Cubic CaPb3F8 from first principles

This crystal was modelled from CaF2 (Fm-3m) by replacing 75% of the Ca by Pb in an ordered pattern.

VASP relaxed the cell in r2SCAN, with PBE PAW potentials (F, Ca_sv, Pb_d), a 520 eV cutoff, Gaussian smearing of 0.02 eV. That geometry also served for the hybrid HSE06 (VASP).

Computing times, on virtual CPUs of a shared Intel Xeon server
Method | k-points | One run
r2SCAN (VASP) | 5×5×5 | 3.7 min on 2 CPUs
rSCAN (VASP) | 5×5×5 | 11 min on 1 CPU
rMS-RPBEl (VASP) | 5×5×5 | 6.5 min on 2 CPUs
HSE06 (VASP) | 3×3×3 | 5.3 min on 6 CPUs
HSE12 (VASP) | 3×3×3 | 5 min on 6 CPUs
HSE06+BSE (VASP) | 4×4×4 | 8.5 min on 16 CPUs
One run is the wall time to compute the 12-atom cell from scratch, at fixed geometry with those k-points, plus any analysis of its bands, orbitals and charges, which differs between methods. The time of a method with +BSE in its name includes its semilocal bands and screening, but not the run whose gap it borrows.

Spin-orbit coupling is left out of the properties listed below, though the crystal holds Pb. The thermal expansion is from quasi-harmonic theory to first order, for the perfect crystal. Against 74 measured crystals, r2SCAN's mean coefficient was typically 10% off, and one time in ten 30% or more. PBEsol's was no worse, at 9% and 21%. The phonons were computed in supercells, with k-meshes of their own.

The crystal is cubic (Pm-3m). Its primitive cell in extended XYZ format, in Å:
12
Lattice="0 0 -5.8048 0 -5.8048 0 -5.8048 0 0" pbc="T T T"
F -4.411 -4.296 -4.296
F -1.394 -1.508 -4.296
F -1.394 -4.296 -1.508
F -4.411 -1.508 -1.508
F -1.394 -1.508 -1.508
F -4.411 -4.296 -1.508
F -4.411 -1.508 -4.296
F -1.394 -4.296 -4.296
Pb 0 0 0
Pb -2.902 -2.902 0
Pb -2.902 0 -2.902
Ca 0 -2.902 -2.902

Method | Band gap (eV) | Formation energy (eV/atom) | Volume per atom (Å³) | Mean linear thermal expansion coefficient at 300 K (10⁻⁶/K)
r2SCAN | 4.84 | −2.993 | 16.30 | 21.5
HSE06 | 5.79 | n/a | n/a | n/a

In r2SCAN the gap is direct in this ordered cell; the valence edge is mainly F p and Pb s; the conduction edge is mainly Pb p and F p. Excitons were added by the Bethe-Salpeter equation (HSE06+BSE, in VASP), on PBEsol bands moved rigidly to the gap of HSE06. A supercell's folded zone can make an indirect gap and its exciton count as direct. In tests, such excitons' binding energies lay up to 35% above those of published calculations. The ions are held still. In a polar crystal their screening weakens the real binding, at times severalfold if it is well under 1 eV. The equation's k-mesh and limited bands can put its refractive index 5% off, or 10% near the absorption edge. HSE06's gap is often 1 to 3 eV too narrow in a wide-gap crystal, and about 1 eV in a thin film, which puts the excitons too low by as much, and an index up to 15% too high. In HSE06+BSE, the lowest direct exciton's binding energy is 0.99 eV, the lowest bright exciton's energy is 4.79 eV and the mean refractive index at 589 nm is 1.95. The binding energy counts from the smallest direct gap, and that exciton is bright.

At 0 K, r2SCAN finds no imaginary vibration at the zone centre. Its r2SCAN energy of mixing from CaF2 and PbF2 in the Fm-3m structure is +13 meV/atom.